Relaxed structures: NdCrO4

Films of NdCrO4 with (110) faces were cut to different thicknesses. Each has the bulk's composition, and bare surfaces. The in-plane lattice was held at the bulk's, and all atoms relaxed.

NdCrO4 (I41/amd), spin-polarized, relaxed in PBEsol:
{"group": "I4_1/amd", "origin": 2, "cell": {"a": 7.246, "c": 6.304}, "sites": [["Cr", "4a", 0, 0.25, 0.875], ["Nd", "4b", 0, 0.25, 0.375], ["O", "16h", 0, 0.0699, 0.7044]]}

The (110) surface of NdCrO4 (I41/amd), 5.1 Å film, spin-polarized, relaxed in PBEsol:
12
Lattice="6.0154 0 0 -2.7125 5.3691 0 0 0 17.4077" pbc="T T F"
O 1.293 0.584 6.475
O 2.01 4.786 6.475
Cr 0 0 7.335
Nd 1.651 2.685 7.54
O -0.306 1.424 8.275
O 3.609 3.945 8.275
O 2.702 1.424 9.133
O 0.601 3.945 9.133
Nd -1.356 2.685 9.867
Cr 3.008 0 10.073
O 4.301 0.584 10.932
O -0.998 4.786 10.932
